Monoclinic HfSn4S8Se2 from first principles

HfSn4S8Se2 was derived from TiSn4S8Se2 (C2/m; itself made from SnS2 by substitution) by replacing Ti by Hf.

r2SCAN+D3(BJ): meta-GGA DFT (VASP), gave the structure
G0W0@r2SCAN: many-body GW (VASP), at the r2SCAN+D3(BJ) geometry
rev-vdW-DF2: plane-wave DFT (VASP), relaxed for itself

Computing times, on virtual CPUs of a shared Intel Xeon server
Method | k-points | One run
r2SCAN+D3(BJ) (VASP) | 9×4×9 | not given
r2SCAN+D3(BJ) (GPAW) | 9×4×9 | 64 min on 8 CPUs
rev-vdW-DF2 (VASP) | 9×4×9 | not given
HSE06+D3(BJ) (VASP) | 5×2×5 | not given
G0W0@r2SCAN (VASP) | 4×2×4 | not given
One run is the wall time to compute the 15-atom cell from scratch, at fixed geometry with those k-points, plus any analysis of its bands, orbitals and charges, which differs between methods.

The G0W0@r2SCAN gap is rough, as its basis and k-mesh aren't fully converged. The formation energy's elemental references include the S8 molecule.

{"space_group": "C2/m (No. 12)", "abc_angstrom": [22.918, 3.675, 8.701], "angles": [90, 104.35, 90], "sites": [["S", "4i", 0.4133, 0, 0.4109], ["S", "4i", 0.0126, 0, 0.2086], ["S", "4i", 0.1854, 0, 0.3886], ["S", "4i", 0.784, 0, 0.1879], ["Hf", "2b", 0, 0.5, 0], ["Se", "4i", 0.6199, 0, 0.0301], ["Sn", "4i", 0.2991, 0, 0.3986], ["Sn", "4i", 0.1019, 0, 0.8011]]}

Band gap (eV): r2SCAN+D3(BJ) gives 0.83, G0W0@r2SCAN gives 1.44, rev-vdW-DF2 gives 0.42
Formation energy (eV/atom): r2SCAN+D3(BJ) gives −0.775, rev-vdW-DF2 gives −0.679
Volume per atom (Å³): r2SCAN+D3(BJ) gives 23.67, rev-vdW-DF2 gives 23.66
Harmonic-mean electron mass (m_e): r2SCAN+D3(BJ) gives 0.961, rev-vdW-DF2 gives 0.933

In r2SCAN+D3(BJ) the gap is indirect; the valence edge is mainly Se p and S p; the conduction edge is mainly Sn s, Hf d and S p.

At 0 K, the machine-learned potential PET-OMat-S+D3(BJ) finds no imaginary vibration in a supercell of 30 atoms.